GdNiCu8Ge2 (I41/amd)

The starting structure is that of NdNi9Si2 (I41/amd), with Nd replaced by Gd, Si replaced by Ge, and the Ni on one of its sites replaced by Cu.

Method
VASP relaxed the atoms and the lattice in PBE+U, with PBE PAW potentials (Ni_pv, Cu, Ge_d, Gd), a 520 eV cutoff, Gaussian smearing of 0.1 eV, U = 6 eV on Gd f and 5×5×5 k-points along the computed cell's own vectors. The spins are collinear and spin–orbit coupling is left out, so no moment has an orbital part. An atom's moment is the part within a sphere round it, so the atoms' moments needn't add up to the cell's. In a test, a search of spin orders like the one below ended with antiparallel spins for three in four known antiferromagnets, and with parallel ones for seven in eight ferromagnets.

Computing times, on virtual CPUs of a shared server
Method | k-points | Work | Runs | Total CPU time
PBE+U (VASP) | 5×5×5 | 1 cell of 24 atoms, relaxed | 4 | 19 h
A total includes any relaxation, mostly from another method's geometry, and further runs for band edges, spin states, other properties or references, whose cells and meshes can differ.

The PBE+U formation energy is against the pure elements, each relaxed by the same method, and has no fitted corrections. In a test on known compounds, such values lay typically 0.05 eV per atom from measured enthalpies, and over 0.18 in one case of ten. It doesn't show whether the crystal is stable against other compounds.

Structure
The crystal is tetragonal, I41/amd (No. 141, origin choice 1), with a = 10.096 Å, c = 6.595 Å. These and the sites are of the conventional cell, and the computed one has 24 atoms.

Element | Site | Position | Spin moment in PBE+U (μB)
Ni | 4a | 0, 0, 0 | 0.02
Cu | 32i | 0.2073, 0.1221, 0.1954 | 0.01
Ge | 8c | 0, 1/4, 0.1250 | 0.00
Gd | 4b | 0, 0, 1/2 | 6.92

Results
Property | Method and value
Net spin moment of the 24-atom cell | PBE+U gives 14.72 μB
Formation energy | PBE+U gives −0.156 eV/atom
Volume | PBE+U gives 14.00 Å³ per atom

In PBE+U the state given has parallel spins, and no gap or one of under 0.1 eV. Its spins started with sizes of 1.5 μB on Ni and 7 μB on Gd. The crystal was first relaxed from a start with the spin of Gd opposed to those of the 3d metals, and two other patterns of signs were then tried at that geometry. The first state is the one given. The nearest other had antiparallel spins that cancel, and lay within 1 meV per atom of Gd of it, above or below. So small a difference leaves the true order open. The relaxation kept the symmetry of the atoms and their starting spins. Any distortions of under 0.02 Å were then averaged out.